Relaxed structures: SiCO4

Hydrostatic pressure was applied to SiCO4. The atoms and the lattice relaxed at each pressure.

SiCO4 (Cmmm), unstable to distortion according to a learned potential, relaxed in LDA (Quantum ESPRESSO) (doubtful):
{"group": "Cmmm", "cell": {"a": 5.829, "b": 5.955, "c": 2.423}, "sites": [["C", "2c", 0, 0.5, 0.5], ["O", "4g", 0.1742, 0.5, 0], ["O", "4j", 0, 0.1915, 0.5], ["Si", "2a", 0, 0, 0]]}

SiCO4 (Cmmm), at 5 GPa, relaxed in LDA (Quantum ESPRESSO) (doubtful):
{"group": "Cmmm", "cell": {"a": 5.745, "b": 5.781, "c": 2.442}, "sites": [["C", "2c", 0, 0.5, 0.5], ["O", "4g", 0.1776, 0.5, 0], ["O", "4j", 0, 0.1966, 0.5], ["Si", "2a", 0, 0, 0]]}

SiCO4 (Cmmm), at 10 GPa, relaxed in LDA (Quantum ESPRESSO) (doubtful):
{"group": "Cmmm", "cell": {"a": 5.668, "b": 5.688, "c": 2.454}, "sites": [["C", "2c", 0, 0.5, 0.5], ["O", "4h", 0.1999, 0, 0.5], ["O", "4i", 0, 0.3201, 0], ["Si", "2a", 0, 0, 0]]}

SiCO4 (Cmmm), at 15 GPa, relaxed in LDA (Quantum ESPRESSO) (doubtful):
{"group": "Cmmm", "cell": {"a": 5.59, "b": 5.645, "c": 2.46}, "sites": [["C", "2c", 0, 0.5, 0.5], ["O", "4h", 0.2022, 0, 0.5], ["O", "4i", 0, 0.3186, 0], ["Si", "2a", 0, 0, 0]]}

SiCO4 (Cmmm), at 20 GPa, relaxed in LDA (Quantum ESPRESSO) (doubtful):
{"group": "Cmmm", "cell": {"a": 5.529, "b": 5.609, "c": 2.462}, "sites": [["C", "2c", 0, 0.5, 0.5], ["O", "4h", 0.2039, 0, 0.5], ["O", "4i", 0, 0.3174, 0], ["Si", "2a", 0, 0, 0]]}
